Relaxed structures: InScS3

Films of InScS3 with (10-10) faces were cut to different thicknesses. Each has the bulk's composition, and bare surfaces. The in-plane lattice was held at the bulk's, and all atoms relaxed.

The (10-10) surface of InScS3 (P63/mmc), 3.6 Å film, relaxed in PBE (GPAW):
10
Lattice="4.1562 0 0 0 15.7172 0 0 0 15.4005" pbc="T T F"
S 2.078 11.788 5.785
Sc 0 11.788 6.953
S 0 1.631 7.267
S 0 6.227 7.267
In 2.078 0 7.7
In 2.078 7.859 7.7
S 0 9.49 8.134
S 0 14.086 8.134
Sc 0 3.929 8.448
S 2.078 3.929 9.615

The (10-10) surface of InScS3 (P63/mmc), 7.2 Å film, relaxed in PBE (GPAW):
20
Lattice="4.1562 0 0 0 15.7172 0 0 0 19.0013" pbc="T T F"
S 0 1.546 6.614
S 0 6.312 6.614
S 2.078 11.788 6.766
Sc 0 3.929 7.317
Sc 0 11.788 7.927
In 2.078 0.519 7.984
In 2.078 7.339 7.984
S 2.078 3.929 8.525
S 0 9.082 8.537
S 0 14.494 8.537
S 2.078 1.224 10.464
S 2.078 6.635 10.464
S 0 11.788 10.476
In 0 8.378 11.017
In 0 15.198 11.017
Sc 2.078 3.929 11.074
Sc 2.078 11.788 11.685
S 0 3.929 12.235
S 2.078 9.405 12.387
S 2.078 14.171 12.387

The (10-10) surface of InScS3 (P63/mmc), 10.8 Å film, relaxed in PBE (GPAW):
30
Lattice="4.1562 0 0 0 15.7172 0 0 0 22.6021" pbc="T T F"
S 0 1.443 6.565
S 0 6.415 6.565
Sc 0 3.929 6.933
S 2.078 11.788 7.08
In 2.078 0.344 7.935
In 2.078 7.515 7.935
S 2.078 3.929 8.129
Sc 0 11.788 8.25
S 0 9.032 8.791
S 0 14.544 8.791
S 2.078 1.388 10.314
S 2.078 6.471 10.314
Sc 2.078 3.929 10.614
S 0 11.788 10.778
In 0 0 11.301
In 0 7.859 11.301
S 0 3.929 11.824
Sc 2.078 11.788 11.988
S 2.078 9.247 12.288
S 2.078 14.329 12.288
S 0 1.174 13.811
S 0 6.685 13.811
Sc 0 3.929 14.352
S 2.078 11.788 14.473
In 2.078 8.202 14.667
In 2.078 15.373 14.667
S 2.078 3.929 15.522
Sc 0 11.788 15.669
S 0 9.302 16.037
S 0 14.274 16.037

The (10-10) surface of InScS3 (P63/mmc), 14.4 Å film, relaxed in PBE (GPAW):
40
Lattice="4.1562 0 0 0 15.7172 0 0 0 26.2029" pbc="T T F"
S 0 1.42 6.557
S 0 6.439 6.557
Sc 0 3.929 6.794
S 2.078 11.788 7.159
In 2.078 0.333 7.946
In 2.078 7.525 7.946
S 2.078 3.929 7.977
Sc 0 11.788 8.335
S 0 9.055 8.799
S 0 14.521 8.799
S 2.078 1.369 10.305
S 2.078 6.49 10.305
Sc 2.078 3.929 10.428
S 0 11.788 10.882
In 0 7.974 11.295
In 0 15.602 11.295
S 0 3.929 11.627
Sc 2.078 11.788 12.116
S 2.078 9.182 12.446
S 2.078 14.394 12.446
S 0 1.324 13.757
S 0 6.535 13.757
Sc 0 3.929 14.087
S 2.078 11.788 14.576
In 2.078 0.115 14.908
In 2.078 7.743 14.908
S 2.078 3.929 15.32
Sc 0 11.788 15.775
S 0 9.227 15.898
S 0 14.348 15.898
S 2.078 1.196 17.404
S 2.078 6.662 17.404
Sc 2.078 3.929 17.868
S 0 11.788 18.226
In 0 8.192 18.257
In 0 15.384 18.257
S 0 3.929 19.044
Sc 2.078 11.788 19.409
S 2.078 9.278 19.646
S 2.078 14.298 19.646
